Relaxed structures: NbSb2

The amount of W in NbSb2 was varied, by putting it in place of one Nb atom in cells of 36, 18 and 12 atoms. In each cell the atoms and the lattice relaxed.

NbSb2 (C2/m), relaxed in PBE (VASP):
{"group": "C2/m", "cell": {"a": 10.346, "b": 3.669, "c": 8.412, "beta": 120.06}, "sites": [["Nb", "4i", 0.1514, 0, 0.19], ["Sb", "4i", 0.095, 0.5, 0.8882], ["Sb", "4i", 0.149, 0, 0.5358]]}

W substituting for Nb in NbSb2 (C2/m), 8.33% W, relaxed in PBE (VASP):
36
Lattice="0.9545 5.5058 7.2553 0.9545 -5.5058 7.2553 10.3347 0 0.0231" pbc="T T T"
Sb 3.708 0 0.813
Nb 0.754 0 1.379
Sb 1.672 -1.829 3.367
Sb 6.829 0 3.395
Sb 1.672 1.829 3.367
Sb 4.455 -1.826 3.923
Sb 9.616 0 3.912
Sb 4.455 1.826 3.923
Nb 5.356 -3.662 5.889
Nb 10.525 -1.828 5.894
W 5.361 0 5.888
Nb 10.525 1.828 5.894
Nb 5.356 3.662 5.889
Sb 2.406 -3.672 6.446
Sb 7.561 -1.82 6.448
Sb 7.561 1.82 6.448
Sb 2.406 3.672 6.446
Sb 2.424 0 6.451
Sb 9.831 -3.666 8.084
Sb 4.669 -1.812 8.057
Sb 9.847 0 8.093
Sb 4.669 1.812 8.057
Sb 9.831 3.666 8.084
Nb 1.727 -1.833 8.634
Nb 6.884 0 8.645
Nb 1.727 1.833 8.634
Nb 6.881 -3.669 8.651
Nb 6.881 3.669 8.651
Sb 7.799 -1.835 10.635
Sb 2.632 0 10.626
Sb 7.799 1.835 10.635
Sb 10.578 -1.836 11.162
Sb 5.409 0 11.161
Sb 10.578 1.836 11.162
Nb 11.477 0 13.15
Sb 8.528 0 13.714

W substituting for Nb in NbSb2 (C2/m), 16.7% W, relaxed in PBE (VASP):
18
Lattice="-5.1614 -5.5075 -0.0102 -5.1614 5.5075 -0.0102 4.2099 0 -7.2205" pbc="T T T"
Sb -2.407 -3.69 -6.443
Sb -2.399 0 -6.422
Sb -2.407 3.69 -6.443
Nb -0.181 -1.834 -5.853
Nb -5.359 0 -5.871
Nb -0.181 1.834 -5.853
Sb -4.44 -1.83 -3.886
Sb 0.713 0 -3.858
Sb -4.44 1.83 -3.886
Sb -6.829 0 -3.357
Sb -1.66 -1.827 -3.336
Sb -1.66 1.827 -3.336
Nb -5.928 -1.837 -1.388
W -0.766 0 -1.378
Nb -5.928 1.837 -1.388
Sb -3.725 -3.687 -0.828
Sb -3.692 0 -0.813
Sb -3.725 3.687 -0.828

W substituting for Nb in NbSb2 (C2/m), 25% W, relaxed in PBE (VASP):
12
Lattice="-5.1472 1.8386 -0.0098 0.0001 7.3546 0.0011 -0.9489 -1.8397 -7.2101" pbc="T T T"
Sb -2.404 -0.022 -6.425
Sb -2.394 3.699 -6.417
Nb -5.327 3.675 -5.851
Nb -5.342 7.356 -5.847
Sb -4.436 1.832 -3.865
Sb -4.428 5.524 -3.871
Sb -1.652 1.825 -3.325
Sb -1.655 5.526 -3.316
W -0.756 0.005 -1.38
Nb -0.771 3.672 -1.37
Sb -3.712 3.661 -0.825
Sb -3.697 7.368 -0.821
